Relaxed structures: Fe3O4

In Fe3O4, every O atom was replaced by N or S. Each began in the structure of Fe3O4, and the atoms and the lattice relaxed within its symmetry.

Fe3O4 (Fd-3m), spin-polarized, relaxed in AM05+U (VASP):
{"group": "Fd-3m", "origin": 2, "cell": {"a": 8.353}, "sites": [["Fe", "8a", 0.125, 0.125, 0.125], ["Fe", "16d", 0, 0, 0.5], ["O", "32e", 0.0051, 0.0051, 0.7449]]}

Fe3N4 (Fd-3m), spin-polarized, relaxed in AM05+U (VASP) (doubtful):
{"group": "Fd-3m", "origin": 2, "cell": {"a": 8.166}, "sites": [["Fe", "8a", 0.125, 0.125, 0.125], ["Fe", "16d", 0, 0, 0.5], ["N", "32e", 0.0103, 0.0103, 0.7397]]}

Fe3S4 (Fd-3m), spin-polarized, unstable to distortion according to a learned potential, relaxed in PBEsol (Quantum ESPRESSO):
{"group": "Fd-3m", "origin": 2, "cell": {"a": 9.262}, "sites": [["Fe", "8a", 0.125, 0.125, 0.125], ["Fe", "16d", 0, 0, 0.5], ["S", "32e", 0.0047, 0.0047, 0.7453]]}

Fe3N4 (Fd-3m), held on the lattice of Fe3O4, spin-polarized, relaxed in PBEsol (Quantum ESPRESSO):
{"group": "Fd-3m", "origin": 2, "cell": {"a": 8.276}, "sites": [["Fe", "8a", 0.125, 0.125, 0.125], ["Fe", "16d", 0, 0, 0.5], ["N", "32e", 0.009, 0.009, 0.741]]}

Fe3N4 (Fd-3m), held on the lattice of Fe3O4, spin-polarized, relaxed in AM05+U (VASP) (doubtful):
{"group": "Fd-3m", "origin": 2, "cell": {"a": 8.352}, "sites": [["Fe", "8a", 0.125, 0.125, 0.125], ["Fe", "16d", 0, 0, 0.5], ["N", "32e", 0.0104, 0.0104, 0.7396]]}
